Computed properties of Cd2SnSeTe2 (Immm)

Cd2SnSeTe2 was built from Pb2SnSeTe2 (Immm; itself made from PbTe by substitution) by replacing Pb by Cd.

Method
Structure relaxed by PBEsol in the program VASP. Relaxed separately: the machine-learned potential PET-OMat-S.

Computing times, on virtual CPUs of a shared Intel Xeon server
Method | k-points | One run
PBEsol (VASP) | 8×8×8 | 2.3 min on 2 CPUs
r2SCAN (VASP) | 8×8×8 | 5.7 min on 2 CPUs
HSE06 (VASP) | 5×5×5 | 28 min on 16 CPUs
PET-OMat-S | n/a | under 1 s on 1 CPU
One run is the wall time to compute the 6-atom cell from scratch, at fixed geometry with those k-points, plus any analysis of its bands, orbitals and charges, which differs between methods.

A machine-learned potential finds that this structure, once disturbed, distorts and gains at least 13 meV per atom. The density of states is a broadened average over interpolated bands, and can be 20% or more from the value at the Fermi level itself.

Properties
Property | PBEsol | PET-OMat-S
Formation energy (eV/atom) | −0.332 | −0.342
Volume per atom (Å³) | 26.60 | 28.29
Bulk modulus (GPa) | n/a | 46
Density of states at E_F (states/eV per atom) | 0.26 | n/a
Highest phonon at Γ (cm⁻¹) | 132 | 118

It has no band gap in PBEsol.

Stability
At 0 K, PBEsol finds no imaginary vibration at the zone centre, though PET-OMat-S finds it unstable, with imaginary vibration at the zone centre (down to 43i cm⁻¹).

Structure
The crystal is orthorhombic (Immm). Its primitive cell in extended XYZ format, in Å:
6
Lattice="-4.2391 0 0 0 5.916 0 2.1196 -2.958 -6.3642" pbc="T T T"
Se -2.12 2.958 0
Sn -2.12 0 0
Te 0 0 -2.226
Te -2.12 2.958 -4.139
Cd 0 2.958 -1.934
Cd -2.12 0 -4.43